Relaxed structures from a DFT study of 2H-MoTe2 (P63/mmc) with Ta on 3.12% of the Mo sites (4.1×10²⁰ cm⁻³); bulk layered crystal, periodic array of neutral dopants, at the undoped r2SCAN+rVV10 lattice

They can include metastable forms, forms that only their symmetry keeps from distorting, and reference structures, such as a clean host or a free molecule. Many lattices were held, and may come from another functional.

A doped cell (31 Mo, 1 Ta and 64 Te atoms), relaxed in r2SCAN+rVV10 on the undoped crystal's lattice:
96
Lattice="7.0844 -12.2706 0 -7.0844 -12.2706 0 0 0 -14.1809" pbc="T T T"
Te 0 -20.413 -12.452
Te -5.281 -11.267 -12.452
Te 5.281 -11.267 -12.452
Te -1.774 -17.374 -12.437
Te 1.774 -17.374 -12.437
Te -3.535 -14.323 -12.437
Te 0 -14.316 -12.43
Te 3.535 -14.323 -12.437
Te -1.762 -11.25 -12.437
Te 1.762 -11.25 -12.437
Te -3.546 -8.183 -12.425
Te 0 -8.18 -12.428
Te 3.546 -8.183 -12.425
Te -1.771 -5.113 -12.428
Te 1.771 -5.113 -12.428
Te 0 -2.04 -12.425
Ta 0 -22.496 -10.636
Mo -1.776 -19.402 -10.636
Mo 1.776 -19.402 -10.636
Mo -3.539 -16.359 -10.636
Mo 0 -16.361 -10.636
Mo 3.539 -16.359 -10.636
Mo -5.293 -13.311 -10.636
Mo -1.771 -13.293 -10.636
Mo 1.771 -13.293 -10.636
Mo 5.293 -13.311 -10.636
Mo -3.517 -10.235 -10.636
Mo 0 -10.23 -10.636
Mo 3.517 -10.235 -10.636
Mo -1.774 -7.159 -10.636
Mo 1.774 -7.159 -10.636
Mo 0 -4.087 -10.636
Te 0 -20.413 -8.819
Te -1.774 -17.374 -8.835
Te 1.774 -17.374 -8.835
Te -3.535 -14.323 -8.835
Te 0 -14.316 -8.842
Te 3.535 -14.323 -8.835
Te -5.281 -11.267 -8.819
Te -1.762 -11.25 -8.835
Te 1.762 -11.25 -8.835
Te 5.281 -11.267 -8.819
Te -3.546 -8.183 -8.846
Te 0 -8.18 -8.843
Te 3.546 -8.183 -8.846
Te -1.771 -5.113 -8.843
Te 1.771 -5.113 -8.843
Te 0 -2.04 -8.846
Te 0 -22.496 -5.343
Te -1.772 -19.428 -5.342
Te 1.772 -19.428 -5.342
Te -3.543 -16.361 -5.342
Te 0 -16.361 -5.342
Te 3.543 -16.361 -5.342
Te -5.314 -13.293 -5.342
Te -1.771 -13.293 -5.342
Te 1.771 -13.293 -5.342
Te 5.314 -13.293 -5.342
Te -3.542 -10.225 -5.342
Te 0 -10.225 -5.342
Te 3.542 -10.225 -5.342
Te -1.771 -7.158 -5.343
Te 1.771 -7.158 -5.343
Te 0 -4.09 -5.343
Mo 0 -20.451 -3.545
Mo -1.771 -17.384 -3.545
Mo 1.771 -17.384 -3.545
Mo -3.543 -14.316 -3.545
Mo 0 -14.316 -3.545
Mo 3.543 -14.316 -3.545
Mo -5.313 -11.248 -3.545
Mo -1.771 -11.248 -3.545
Mo 1.771 -11.248 -3.545
Mo 5.313 -11.248 -3.545
Mo -3.541 -8.18 -3.545
Mo 0 -8.18 -3.545
Mo 3.541 -8.18 -3.545
Mo -1.771 -5.113 -3.545
Mo 1.771 -5.113 -3.545
Mo 0 -2.046 -3.545
Te 0 -22.496 -1.747
Te -1.772 -19.428 -1.749
Te 1.772 -19.428 -1.749
Te -3.543 -16.361 -1.749
Te 0 -16.361 -1.749
Te 3.543 -16.361 -1.749
Te -5.314 -13.293 -1.749
Te -1.771 -13.293 -1.749
Te 1.771 -13.293 -1.749
Te 5.314 -13.293 -1.749
Te -3.542 -10.225 -1.749
Te 0 -10.225 -1.749
Te 3.542 -10.225 -1.749
Te -1.771 -7.158 -1.748
Te 1.771 -7.158 -1.748
Te 0 -4.09 -1.748
